Relaxed structures: V3Ge

In V3Ge, every V atom was replaced by Cr, Nb, Mo or Ta. Each began in the structure of V3Ge, and the atoms and the lattice relaxed within its symmetry.

Ta3Ge (Pm-3n), held on the lattice of V3Ge, relaxed in PBE (VASP):
{"group": "Pm-3n", "cell": {"a": 4.764}, "sites": [["Ge", "2a", 0, 0, 0], ["Ta", "6c", 0, 0.5, 0.25]]}
